Computed properties of FeCoGa (I4mm)

The starting structure is a calculated one from the Alexandria database (agm001836518).

PBEsol: plane-wave DFT (VASP), gave the structure
HSE06: hybrid DFT (our DFT code), at the PBEsol geometry
SevenNet-0: machine-learned potential, relaxed for itself

Computing times, on virtual CPUs of a shared AMD EPYC server
Method | k-points | One run
PBEsol (VASP) | 12×12×12 | not given
r2SCAN (our DFT code) | 12×12×12 | 38 s on 1 CPU
HSE06 (our DFT code) | 10×10×10 | 56 s on 6 CPUs
RPA@PBEsol (VASP) | n/a | not given
SevenNet-0 | n/a | under 1 s on 1 CPU
PBEsol+DMFT (w2dynamics) | 20×20×20 | not given
One run is the wall time to compute the 3-atom cell from scratch, at fixed geometry with those k-points, plus any analysis of its bands, orbitals and charges, which differs between methods. The RPA's time for a cell covers about twenty starts of its program, on the primitive cell and several k-meshes, which count as one run. DMFT's k-points and times are for primitive cells, which can have fewer atoms, and one run covers its bands and all the iterations of its loop.

The anisotropy is the energy with the spins across an axis, as a mean over such directions, less that with them along it. Here that axis is the crystal's main axis of symmetry. It is the spin-orbit part alone, with no dipolar or shape energy, for a perfectly ordered crystal at 0 K, from the magnetic force theorem on a finer k-mesh than the one listed (in the first method, 23×23×23). In tests on 17 metals, PBEsol gave the measured sign for 16, but came within a factor of two for only 10. HSE06 tends to make a metal's bands too wide and its moments too large, so a GGA is often nearer to measurement. Bulk FeCoGa was computed with parallel spins. At its relaxed geometry under PBEsol, one antiparallel start ends within 15 meV per magnetic atom, so the true order is left open.

Formation energy (eV/atom): PBEsol gives −0.155, SevenNet-0 gives −0.177
Spin moment per atom (μB): PBEsol gives 1.14, HSE06 gives 1.49
Volume per atom (Å³): PBEsol gives 11.54, SevenNet-0 gives 12.13
Magnetocrystalline anisotropy (positive for an easy axis), in meV/atom: PBEsol gives 0.125

It has no band gap in PBEsol, and the states at the Fermi level are mainly Fe d and Co d. It has none in HSE06 either. LDA in our DFT code has no result, as it relaxes the parent to another structure. Dynamical mean-field theory (PBEsol+DMFT in w2dynamics; U = 7.3 eV and J = 0.88 eV on Co d; U = 6.6 eV and J = 0.82 eV on Fe d) describes the paramagnet at 600 K. Such results depend on U and J. The paramagnet is a bad metal, in which d electrons of Fe scatter too strongly to form quasiparticles, so it has no mass enhancement. It has unscreened d moments of up to 1.7 μB.

At 0 K, PBEsol finds no imaginary vibration at the zone centre. The RPA's numerical error is about 5 meV per atom in a crystal with a clear gap and 15 in one without (40 in a magnetic metal), or at times three times that, so it doesn't resolve smaller differences. Its formation energies count from magnetic elements whose own energies can be 0.1 to 0.2 eV per atom off. In RPA@PBEsol (VASP), at the PBEsol geometry and so with some strain energy, this crystal's formation energy from the elements is −0.128 eV/atom.

The crystal is tetragonal, I4mm (No. 107), with a = 2.840 Å, c = 8.582 Å. Its sites are Fe 2a (0, 0, 0.999); Co 2a (0, 0, 0.655); Ga 2a (0, 0, 0.323).